Crystal record: MgY2Sb2 (P4/mbm)

This crystal was modelled from MgY2Ge2 (P4/mbm) by replacing Ge by Sb.

How was it computed?
The geometry is from PBEsol (VASP, 500 eV cutoff) under symmetry constraints. Values from the machine-learned potential PET-MAD-S 1.6 follow a separate relaxation.

Computing times, on virtual CPUs of a shared server
Method | k-points | One run
PBEsol (VASP) | 5×5×8 | 4.7 min on 1 CPU
r2SCAN+rVV10 (VASP) | 5×5×8 | 9.7 min on 2 CPUs
PET-MAD-S 1.6 | n/a | under 1 s on 1 CPU
One run is the wall time to compute the 10-atom cell from scratch, at fixed geometry with those k-points, plus any analysis of its bands, orbitals and charges, which differs between methods.

Where are the atoms?
The crystal is tetragonal, P4/mbm (No. 127), with a = 7.962 Å, c = 4.083 Å. Its sites are Mg 2a (0, 0, 0); Sb 4g (0.152, 0.348, 0); Y 4h (0.346, 0.154, 1/2).

What is known of its stability?
At 0 K, PET-MAD-S 1.6 finds no imaginary vibration in a supercell of 20 atoms.

What does the calculation predict?
Method | Formation energy (eV/atom) | Volume per atom (Å³) | Bulk modulus (GPa)
PBEsol | −0.888 | 25.88 | n/a
PET-MAD-S 1.6 | −0.948 | 26.88 | 53

It has no band gap in PBEsol.